Computed properties of Mn2AuAl (P4/mmm)

Mn2AuAl was modelled from Mn2AuGa (P4/mmm; itself made from MnZn by substitution) by replacing Ga by Zn, then replacing Zn by Al.

GPAW relaxed the cell in PBEsol, with GPAW's PBE PAW data sets, plane waves to 550 eV, Gaussian smearing of 0.1 eV. A copy was also relaxed with the machine-learned potential PET-OMat-S.

Computing times, on virtual CPUs of a shared server
Method | k-points | One run
PBEsol (GPAW) | 12×12×4 | 3 min on 8 CPUs
PET-OMat-S | n/a | under 1 s on 1 CPU
One run is the wall time to compute the 8-atom cell from scratch, at fixed geometry with those k-points, plus any analysis of its bands, orbitals and charges, which differs between methods.

A machine-learned potential finds that this structure, once disturbed, distorts and gains at least 37 meV per atom. The density of states is a broadened average over interpolated bands, and can be 20% or more from the value at the Fermi level itself. The formation energy's elemental references include antiferromagnetic fcc Mn. Bulk Mn2AuAl was computed with one antiparallel order, which can lower its symmetry. At its relaxed geometry under PBEsol, the parallel order ends about 135 meV per magnetic atom higher, and no other order was tried.

Formation energy (eV/atom): PBEsol gives −0.041, PET-OMat-S gives −0.098
Volume per atom (Å³): PBEsol gives 14.64, PET-OMat-S gives 15.04
Density of states within 0.4 eV of E_F (states/eV per atom): PBEsol gives 0.54

It has no band gap in PBEsol, and the states at the Fermi level are mainly Mn d.

At 0 K, PET-OMat-S finds it unstable against strain.

data_Mn2AuAl
_symmetry_space_group_name_H-M 'P4/mmm'
_symmetry_Int_Tables_number 123
_cell_length_a 3.261
_cell_length_b 3.261
_cell_length_c 5.505
_cell_angle_alpha 90
_cell_angle_beta 90
_cell_angle_gamma 90
loop_
_atom_site_label
_atom_site_fract_x
_atom_site_fract_y
_atom_site_fract_z
Mn1 0 0 0.2488
Al1 0.5 0.5 0
Au1 0.5 0.5 0.5